Relaxed structures: Be2Hf

Films of Be2Hf with (11-20) faces were cut to different thicknesses. Each has the bulk's composition, and bare surfaces. The in-plane lattice was held at the bulk's, and all atoms relaxed.

Be2Hf (P6/mmm), relaxed in TM (VASP):
{"group": "P6/mmm", "cell": {"a": 3.748, "c": 3.159}, "sites": [["Be", "2d", "1/3", "2/3", 0.5], ["Hf", "1a", 0, 0, 0]]}

The (11-20) surface of Be2Hf (P6/mmm), 5.6 Å film, relaxed in r2SCAN (VASP):
9
Lattice="6.5392 0 0 0 3.1675 0 0 0 16.7616" pbc="T T F"
Be 1.09 1.584 6.526
Be 5.449 1.584 6.526
Hf 3.27 0 6.598
Hf 0 0 8.381
Be 2.188 1.584 8.381
Be 4.352 1.584 8.381
Hf 3.27 0 10.164
Be 1.09 1.584 10.236
Be 5.449 1.584 10.236

The (11-20) surface of Be2Hf (P6/mmm), 5.6 Å film, relaxed in PBEsol (VASP):
9
Lattice="6.5111 0 0 0 3.147 0 0 0 16.7616" pbc="T T F"
Be 1.083 1.574 6.535
Be 5.428 1.574 6.535
Hf 3.256 0 6.607
Hf 0 0 8.381
Be 2.183 1.574 8.381
Be 4.329 1.574 8.381
Hf 3.256 0 10.155
Be 1.083 1.574 10.226
Be 5.428 1.574 10.226

The (11-20) surface of Be2Hf (P6/mmm), 5.6 Å film, relaxed in TM (VASP):
9
Lattice="6.4919 0 0 0 3.1589 0 0 0 16.7616" pbc="T T F"
Be 1.08 1.579 6.531
Be 5.412 1.579 6.531
Hf 3.246 0 6.617
Hf 0 0 8.381
Be 2.169 1.579 8.381
Be 4.323 1.579 8.381
Hf 3.246 0 10.144
Be 1.08 1.579 10.231
Be 5.412 1.579 10.231

The (11-20) surface of Be2Hf (P6/mmm), 7.5 Å film, relaxed in TM (VASP):
12
Lattice="6.4919 0 0 0 3.1589 0 0 0 18.6424" pbc="T T F"
Be 1.082 1.579 6.54
Be 5.41 1.579 6.54
Hf 3.246 0 6.573
Hf 0 0 8.418
Be 2.173 1.579 8.383
Be 4.319 1.579 8.383
Hf 3.246 0 10.225
Be 1.073 1.579 10.259
Be 5.419 1.579 10.259
Hf 0 0 12.069
Be 2.164 1.579 12.102
Be 4.328 1.579 12.102

The (11-20) surface of Be2Hf (P6/mmm), 9.4 Å film, relaxed in r2SCAN (VASP):
15
Lattice="6.5392 0 0 0 3.1675 0 0 0 20.5233" pbc="T T F"
Be 1.089 1.584 6.533
Be 5.45 1.584 6.533
Hf 3.27 0 6.596
Hf 0 0 8.353
Be 2.191 1.584 8.393
Be 4.348 1.584 8.393
Hf 3.27 0 10.262
Be 1.078 1.584 10.262
Be 5.461 1.584 10.262
Be 2.191 1.584 12.131
Be 4.348 1.584 12.131
Hf 0 0 12.17
Hf 3.27 0 13.928
Be 1.089 1.584 13.991
Be 5.45 1.584 13.991

The (11-20) surface of Be2Hf (P6/mmm), 9.4 Å film, relaxed in PBEsol (VASP):
15
Lattice="6.5111 0 0 0 3.147 0 0 0 20.5233" pbc="T T F"
Be 1.083 1.574 6.547
Be 5.428 1.574 6.547
Hf 3.256 0 6.613
Hf 0 0 8.364
Be 2.183 1.574 8.4
Be 4.328 1.574 8.4
Hf 3.256 0 10.262
Be 1.075 1.574 10.262
Be 5.437 1.574 10.262
Be 2.183 1.574 12.123
Be 4.328 1.574 12.123
Hf 0 0 12.159
Hf 3.256 0 13.91
Be 1.083 1.574 13.976
Be 5.428 1.574 13.976

The (11-20) surface of Be2Hf (P6/mmm), 9.4 Å film, relaxed in TM (VASP):
15
Lattice="6.4919 0 0 0 3.1589 0 0 0 20.5233" pbc="T T F"
Hf 3.246 0 6.633
Be 1.079 1.579 6.551
Be 5.413 1.579 6.551
Hf 0 0 8.374
Be 2.174 1.579 8.407
Be 4.318 1.579 8.407
Hf 3.246 0 10.262
Be 1.07 1.579 10.262
Be 5.422 1.579 10.262
Hf 0 0 12.149
Be 2.174 1.579 12.117
Be 4.318 1.579 12.117
Hf 3.246 0 13.89
Be 1.079 1.579 13.972
Be 5.413 1.579 13.972

The (11-20) surface of Be2Hf (P6/mmm), 11.3 Å film, relaxed in TM (VASP):
18
Lattice="6.4919 0 0 0 3.1589 0 0 0 22.4041" pbc="T T F"
Be 1.078 1.579 6.546
Be 5.414 1.579 6.546
Hf 3.246 0 6.609
Hf 0 0 8.39
Be 2.17 1.579 8.398
Be 4.322 1.579 8.398
Hf 3.246 0 10.233
Be 1.077 1.579 10.272
Be 5.415 1.579 10.272
Be 2.169 1.579 12.132
Be 4.323 1.579 12.132
Hf 0 0 12.171
Hf 3.246 0 14.014
Be 1.076 1.579 14.006
Be 5.416 1.579 14.006
Hf 0 0 15.795
Be 2.168 1.579 15.858
Be 4.324 1.579 15.858
